Relaxed structures: SrS

Hydrostatic pressure was applied to SrS. The atoms and the lattice relaxed at each pressure.

SrS (Fm-3m), at 2 GPa, relaxed in PBEsol (VASP):
{"group": "Fm-3m", "cell": {"a": 5.908}, "sites": [["S", "4b", 0, 0, 0.5], ["Sr", "4a", 0, 0, 0]]}

SrS (Fm-3m), at 2 GPa, relaxed in PBE (Quantum ESPRESSO):
{"group": "Fm-3m", "cell": {"a": 5.98}, "sites": [["S", "4b", 0, 0, 0.5], ["Sr", "4a", 0, 0, 0]]}

SrS (Fm-3m), at 2 GPa, relaxed in r2SCAN (VASP):
{"group": "Fm-3m", "cell": {"a": 5.976}, "sites": [["S", "4b", 0, 0, 0.5], ["Sr", "4a", 0, 0, 0]]}

SrS (Fm-3m), at 4 GPa, relaxed in PBEsol (VASP):
{"group": "Fm-3m", "cell": {"a": 5.848}, "sites": [["S", "4b", 0, 0, 0.5], ["Sr", "4a", 0, 0, 0]]}

SrS (Fm-3m), at 4 GPa, relaxed in PBE (Quantum ESPRESSO):
{"group": "Fm-3m", "cell": {"a": 5.915}, "sites": [["S", "4b", 0, 0, 0.5], ["Sr", "4a", 0, 0, 0]]}

SrS (Fm-3m), at 4 GPa, relaxed in r2SCAN (VASP):
{"group": "Fm-3m", "cell": {"a": 5.915}, "sites": [["S", "4b", 0, 0, 0.5], ["Sr", "4a", 0, 0, 0]]}

SrS (Fm-3m), at 6 GPa, relaxed in PBEsol (VASP):
{"group": "Fm-3m", "cell": {"a": 5.796}, "sites": [["S", "4b", 0, 0, 0.5], ["Sr", "4a", 0, 0, 0]]}

SrS (Fm-3m), at 6 GPa, relaxed in PBE (Quantum ESPRESSO):
{"group": "Fm-3m", "cell": {"a": 5.858}, "sites": [["S", "4b", 0, 0, 0.5], ["Sr", "4a", 0, 0, 0]]}

SrS (Fm-3m), at 8 GPa, relaxed in PBEsol (VASP):
{"group": "Fm-3m", "cell": {"a": 5.749}, "sites": [["S", "4b", 0, 0, 0.5], ["Sr", "4a", 0, 0, 0]]}

SrS (Fm-3m), at 8 GPa, relaxed in PBE (Quantum ESPRESSO):
{"group": "Fm-3m", "cell": {"a": 5.808}, "sites": [["S", "4b", 0, 0, 0.5], ["Sr", "4a", 0, 0, 0]]}

SrS (Fm-3m), at 8 GPa, relaxed in r2SCAN (VASP):
{"group": "Fm-3m", "cell": {"a": 5.813}, "sites": [["S", "4b", 0, 0, 0.5], ["Sr", "4a", 0, 0, 0]]}
